Relaxed structures: Li2HfF6

Hydrostatic pressure was applied to Li2HfF6. The atoms and the lattice relaxed at each pressure.

Li2HfF6 (P-31m), relaxed in vdW-DF3-opt2 (Quantum ESPRESSO):
{"group": "P-31m", "cell": {"a": 4.963, "c": 4.626}, "sites": [["F", "6k", 0, 0.3284, 0.255], ["Hf", "1a", 0, 0, 0], ["Li", "2d", "1/3", "2/3", 0.5]]}

Li2HfF6 (P-31m), relaxed in r2SCAN+SOC (our DFT code):
{"group": "P-31m", "cell": {"a": 4.942, "c": 4.619}, "sites": [["F", "6k", 0, 0.3291, 0.2558], ["Hf", "1a", 0, 0, 0], ["Li", "2d", "1/3", "2/3", 0.5]]}

Li2HfF6 (P-31m), relaxed in HISS+SOC (our DFT code):
{"group": "P-31m", "cell": {"a": 4.963, "c": 4.637}, "sites": [["F", "6k", 0, 0.3269, 0.2554], ["Hf", "1a", 0, 0, 0], ["Li", "2d", "1/3", "2/3", 0.5]]}

Li2HfF6 (P-31m), relaxed in HSE06 (VASP):
{"group": "P-31m", "cell": {"a": 4.968, "c": 4.63}, "sites": [["F", "6k", 0, 0.3254, 0.2544], ["Hf", "1a", 0, 0, 0], ["Li", "2d", "1/3", "2/3", 0.5]]}

Li2HfF6 (P-31m), relaxed in rev-vdW-DF2 (CP2K):
{"group": "P-31m", "cell": {"a": 4.991, "c": 4.633}, "sites": [["F", "6k", 0, 0.3259, 0.252], ["Hf", "1a", 0, 0, 0], ["Li", "2d", "1/3", "2/3", 0.5]]}

Li2HfF6 (P-31m), at 3 GPa, relaxed in r2SCAN (our DFT code):
{"group": "P-31m", "cell": {"a": 4.866, "c": 4.576}, "sites": [["F", "6k", 0, 0.3335, 0.2569], ["Hf", "1a", 0, 0, 0], ["Li", "2d", "1/3", "2/3", 0.5]]}

Li2HfF6 (P-31m), at 3 GPa, relaxed in PBEsol (our DFT code):
{"group": "P-31m", "cell": {"a": 4.887, "c": 4.576}, "sites": [["F", "6k", 0, 0.3321, 0.2564], ["Hf", "1a", 0, 0, 0], ["Li", "2d", "1/3", "2/3", 0.5]]}

Li2HfF6 (P-31m), at 3 GPa, relaxed in vdW-DF3-opt2 (Quantum ESPRESSO):
{"group": "P-31m", "cell": {"a": 4.884, "c": 4.581}, "sites": [["F", "6k", 0, 0.3327, 0.256], ["Hf", "1a", 0, 0, 0], ["Li", "2d", "1/3", "2/3", 0.5]]}

Li2HfF6 (P-31m), at 3 GPa, relaxed in r2SCAN+SOC (our DFT code):
{"group": "P-31m", "cell": {"a": 4.866, "c": 4.575}, "sites": [["F", "6k", 0, 0.3334, 0.2568], ["Hf", "1a", 0, 0, 0], ["Li", "2d", "1/3", "2/3", 0.5]]}

Li2HfF6 (P-31m), at 3 GPa, relaxed in HISS+SOC (our DFT code):
{"group": "P-31m", "cell": {"a": 4.882, "c": 4.591}, "sites": [["F", "6k", 0, 0.3314, 0.2565], ["Hf", "1a", 0, 0, 0], ["Li", "2d", "1/3", "2/3", 0.5]]}

Li2HfF6 (P-31m), at 3 GPa, relaxed in HSE06 (VASP):
{"group": "P-31m", "cell": {"a": 4.887, "c": 4.584}, "sites": [["F", "6k", 0, 0.3299, 0.2556], ["Hf", "1a", 0, 0, 0], ["Li", "2d", "1/3", "2/3", 0.5]]}

Li2HfF6 (P-31m), at 3 GPa, relaxed in rev-vdW-DF2 (CP2K):
{"group": "P-31m", "cell": {"a": 4.904, "c": 4.579}, "sites": [["F", "6k", 0, 0.3303, 0.2546], ["Hf", "1a", 0, 0, 0], ["Li", "2d", "1/3", "2/3", 0.5]]}

Li2HfF6 (P-31m), at 6 GPa, relaxed in r2SCAN (our DFT code):
{"group": "P-31m", "cell": {"a": 4.806, "c": 4.539}, "sites": [["F", "6k", 0, 0.3369, 0.2576], ["Hf", "1a", 0, 0, 0], ["Li", "2d", "1/3", "2/3", 0.5]]}

Li2HfF6 (P-31m), at 6 GPa, relaxed in PBEsol (our DFT code):
{"group": "P-31m", "cell": {"a": 4.821, "c": 4.537}, "sites": [["F", "6k", 0, 0.3358, 0.2571], ["Hf", "1a", 0, 0, 0], ["Li", "2d", "1/3", "2/3", 0.5]]}

Li2HfF6 (P-31m), at 6 GPa, relaxed in vdW-DF3-opt2 (Quantum ESPRESSO):
{"group": "P-31m", "cell": {"a": 4.821, "c": 4.542}, "sites": [["F", "6k", 0, 0.3362, 0.2567], ["Hf", "1a", 0, 0, 0], ["Li", "2d", "1/3", "2/3", 0.5]]}

Li2HfF6 (P-31m), at 6 GPa, relaxed in r2SCAN+SOC (our DFT code):
{"group": "P-31m", "cell": {"a": 4.805, "c": 4.538}, "sites": [["F", "6k", 0, 0.3368, 0.2576], ["Hf", "1a", 0, 0, 0], ["Li", "2d", "1/3", "2/3", 0.5]]}

Li2HfF6 (P-31m), at 6 GPa, relaxed in HISS+SOC (our DFT code):
{"group": "P-31m", "cell": {"a": 4.818, "c": 4.553}, "sites": [["F", "6k", 0, 0.335, 0.2574], ["Hf", "1a", 0, 0, 0], ["Li", "2d", "1/3", "2/3", 0.5]]}

Li2HfF6 (P-31m), at 6 GPa, relaxed in HSE06 (VASP):
{"group": "P-31m", "cell": {"a": 4.822, "c": 4.546}, "sites": [["F", "6k", 0, 0.3335, 0.2565], ["Hf", "1a", 0, 0, 0], ["Li", "2d", "1/3", "2/3", 0.5]]}

Li2HfF6 (P-31m), at 6 GPa, relaxed in rev-vdW-DF2 (CP2K):
{"group": "P-31m", "cell": {"a": 4.837, "c": 4.541}, "sites": [["F", "6k", 0, 0.3341, 0.2551], ["Hf", "1a", 0, 0, 0], ["Li", "2d", "1/3", "2/3", 0.5]]}

Li2HfF6 (P-31m), at 9 GPa, relaxed in r2SCAN (our DFT code):
{"group": "P-31m", "cell": {"a": 4.754, "c": 4.507}, "sites": [["F", "6k", 0, 0.3398, 0.2582], ["Hf", "1a", 0, 0, 0], ["Li", "2d", "1/3", "2/3", 0.5]]}

Li2HfF6 (P-31m), at 9 GPa, relaxed in PBEsol (our DFT code):
{"group": "P-31m", "cell": {"a": 4.766, "c": 4.503}, "sites": [["F", "6k", 0, 0.339, 0.2577], ["Hf", "1a", 0, 0, 0], ["Li", "2d", "1/3", "2/3", 0.5]]}

Li2HfF6 (P-31m), at 9 GPa, relaxed in vdW-DF3-opt2 (Quantum ESPRESSO):
{"group": "P-31m", "cell": {"a": 4.768, "c": 4.508}, "sites": [["F", "6k", 0, 0.3392, 0.2572], ["Hf", "1a", 0, 0, 0], ["Li", "2d", "1/3", "2/3", 0.5]]}

Li2HfF6 (P-31m), at 9 GPa, relaxed in r2SCAN+SOC (our DFT code):
{"group": "P-31m", "cell": {"a": 4.754, "c": 4.506}, "sites": [["F", "6k", 0, 0.3397, 0.2581], ["Hf", "1a", 0, 0, 0], ["Li", "2d", "1/3", "2/3", 0.5]]}

Li2HfF6 (P-31m), at 9 GPa, relaxed in HISS+SOC (our DFT code):
{"group": "P-31m", "cell": {"a": 4.764, "c": 4.52}, "sites": [["F", "6k", 0, 0.3381, 0.258], ["Hf", "1a", 0, 0, 0], ["Li", "2d", "1/3", "2/3", 0.5]]}

Li2HfF6 (P-31m), at 9 GPa, relaxed in HSE06 (VASP):
{"group": "P-31m", "cell": {"a": 4.769, "c": 4.512}, "sites": [["F", "6k", 0, 0.3365, 0.2572], ["Hf", "1a", 0, 0, 0], ["Li", "2d", "1/3", "2/3", 0.5]]}

Li2HfF6 (P-31m), at 9 GPa, relaxed in rev-vdW-DF2 (CP2K):
{"group": "P-31m", "cell": {"a": 4.781, "c": 4.506}, "sites": [["F", "6k", 0, 0.3374, 0.2557], ["Hf", "1a", 0, 0, 0], ["Li", "2d", "1/3", "2/3", 0.5]]}
